Computed properties of Mo4S4SeTe3 (P3m1)

The starting structure is that of MoTe2 (P6_3/mmc), with 1/2 of the Te replaced by S and 1/8 of the Te replaced by Se in one ordered arrangement.

How was it computed?
We optimised the atoms and lattice with plane-wave rev-vdW-DF2 in VASP, keeping the symmetry.

Computing times, on virtual CPUs of a shared server
Method | k-points | One run
rev-vdW-DF2 (VASP) | 8×8×1 | not given
SCAN (GPAW) | 8×8×1 | 32 min on 4 CPUs
One run is the wall time to compute the 12-atom cell from scratch, at fixed geometry with those k-points, plus any analysis of its bands, orbitals and charges, which differs between methods.

The formation energy's elemental references include the S8 molecule.

Where are the atoms?
data_Mo4S4SeTe3
_symmetry_space_group_name_H-M 'P3m1'
_symmetry_Int_Tables_number 156
_cell_length_a 3.32
_cell_length_b 3.32
_cell_length_c 26.137
_cell_angle_alpha 90
_cell_angle_beta 90
_cell_angle_gamma 120
loop_
_atom_site_label
_atom_site_fract_x
_atom_site_fract_y
_atom_site_fract_z
S1 0.6667 0.3333 0.6945
S2 0.3333 0.6667 0.9473
S3 0.3333 0.6667 0.3001
S4 0.6667 0.3333 0.0607
Se1 0.6667 0.3333 0.1826
Mo1 0.6667 0.3333 0.8905
Mo2 0.3333 0.6667 0.6375
Mo3 0.6667 0.3333 0.3571
Mo4 0.3333 0.6667 0.1182
Te1 0.3333 0.6667 0.8168
Te2 0.6667 0.3333 0.5639
Te3 0.3333 0.6667 0.4307

What does the calculation predict?
Method | Formation energy (eV/atom) | Volume per atom (Å³)
rev-vdW-DF2 | −0.642 | 20.79

It has no band gap in rev-vdW-DF2.